Relaxed structures: C

One point defect at a time was put into strained C: C vacancy; H interstitial; Li interstitial. The perfect cell has 32 atoms. Its lattice was held, and the atoms relaxed.

C (R-3m), under -0.75% of biaxial strain in the (0001) plane, relaxed in rev-vdW-DF2 (VASP):
{"group": "R-3m", "cell": {"a": 2.447, "c": 9.959}, "sites": [["C", "6c", 0, 0, 0.1666]]}

A neutral C vacancy in C (R-3m), under -0.75% of biaxial strain in the (0001) plane, 32-atom cell, spin-polarized, relaxed in rev-vdW-DF2 (VASP):
{"group": "R3m", "cell": {"a": 9.788, "c": 9.959}, "sites": [["C", "3a", 0, 0, 0.4592], ["C", "9b", 0.0005, 0.5002, 0.7915], ["C", "9b", 0.0833, 0.1667, 0.1244], ["C", "9b", 0.0836, 0.1672, 0.4587], ["C", "9b", 0.1667, 0.0833, 0.1243], ["C", "9b", 0.1668, 0.0834, 0.7922], ["C", "9b", 0.1675, 0.3349, 0.7915], ["C", "18c", 0.0011, 0.251, 0.4585], ["C", "18c", 0.0013, 0.2472, 0.7917]]}

A neutral H interstitial in C (R-3m), under -0.75% of biaxial strain in the (0001) plane, 32-atom cell, spin-polarized, relaxed in rev-vdW-DF2 (VASP):
{"group": "R3m", "cell": {"a": 9.788, "c": 9.959}, "sites": [["C", "3a", 0, 0, 0.2075], ["C", "3a", 0, 0, 0.5728], ["C", "9b", 0.0832, 0.1663, 0.2063], ["C", "9b", 0.0836, 0.1672, 0.879], ["C", "9b", 0.1667, 0.3334, 0.8745], ["C", "9b", 0.1668, 0.3335, 0.5442], ["C", "9b", 0.1675, 0.0837, 0.8797], ["C", "9b", 0.1704, 0.0852, 0.5444], ["C", "18c", 0.0835, 0.4158, 0.2083], ["C", "18c", 0.0839, 0.4171, 0.8729], ["H", "3a", 0, 0, 0.6866]]}

A neutral Li interstitial in C (R-3m), under -0.75% of biaxial strain in the (0001) plane, 32-atom cell, relaxed in rev-vdW-DF2 (VASP):
{"group": "R3m", "cell": {"a": 9.788, "c": 9.959}, "sites": [["C", "3a", 0, 0, 0.2093], ["C", "3a", 0, 0, 0.5185], ["C", "9b", 0.0002, 0.5001, 0.2089], ["C", "9b", 0.0833, 0.1665, 0.208], ["C", "9b", 0.0839, 0.1678, 0.8895], ["C", "9b", 0.1669, 0.3338, 0.8809], ["C", "9b", 0.1673, 0.0836, 0.5281], ["C", "9b", 0.1677, 0.0839, 0.8884], ["C", "18c", 0.0002, 0.2499, 0.2095], ["C", "18c", 0.0831, 0.4163, 0.2036], ["Li", "3a", 0, 0, 0.7203]]}
